Crystal record: BaCaCdS3 (Cmcm)

This crystal was modelled from BaCaZnS3 (Cmcm) by replacing Zn by Cd.

Method
The geometry is from r2SCAN (our DFT code, 500 eV cutoff) under symmetry constraints. Single-point runs followed with the hybrid HSE06 (VASP) and the hybrid DD-r2SCANH+SOC (our DFT code). Values from PBEsol (our DFT code) follow a separate relaxation.

Computing times, on virtual CPUs of a shared AMD EPYC server
Method | k-points | One run
r2SCAN (our DFT code) | 6×6×2 | 80 s on 1 CPU
PBEsol (our DFT code) | 6×6×2 | 33 s on 1 CPU
HSE06 (VASP) | 4×4×1 | not given
DD-r2SCANH+SOC (our DFT code) | 4×4×1 | 3.1 min on 6 CPUs
One run is the wall time to compute the 12-atom cell from scratch, at fixed geometry with those k-points, plus any analysis of its bands, orbitals and charges, which differs between methods. One run of DD-r2SCANH+SOC (our DFT code) leaves out the run for its permittivity.

The formation energy's elemental references include the S8 molecule. DD-r2SCANH is a dielectric-dependent global hybrid on r2SCAN, whose share of exact exchange is 1/ε∞. By the cell's electronic permittivity in r2SCAN, 1/ε∞ is 20.4%.

Structure
data_BaCaCdS3
_symmetry_space_group_name_H-M 'Cmcm'
_symmetry_Int_Tables_number 63
_cell_length_a 4.216
_cell_length_b 13.941
_cell_length_c 10.644
_cell_angle_alpha 90
_cell_angle_beta 90
_cell_angle_gamma 90
loop_
_atom_site_label
_atom_site_fract_x
_atom_site_fract_y
_atom_site_fract_z
S1 0 0.0791 0.25
S2 0 0.3664 0.0636
Ca1 0 0 0
Cd1 0 0.4744 0.25
Ba1 0 0.2487 0.75

Ba has 6 S at 3.20 to 3.31 Å.

Stability
At 0 K, r2SCAN finds no imaginary vibration at the zone centre, though PBEsol finds it unstable against strain.

Properties
Property | Method and value
Band gap (eV) | r2SCAN gives 2.71, HSE06 gives 3.28, PBEsol gives 2.18, DD-r2SCANH+SOC gives 3.91
Formation energy (eV/atom) | r2SCAN gives −1.871, PBEsol gives −1.641
Volume per atom (Å³) | r2SCAN gives 26.06, PBEsol gives 24.91
Mean static permittivity | r2SCAN gives 13.4, PBEsol gives 14.2
Harmonic-mean electron mass (m_e) | r2SCAN gives 0.552, PBEsol gives 0.556
Harmonic-mean hole mass (m_e) | r2SCAN gives 0.70, PBEsol gives 0.55
Mean electronic permittivity | r2SCAN gives 4.89, PBEsol gives 5.61

In r2SCAN the gap is indirect; the valence edge is mainly S p.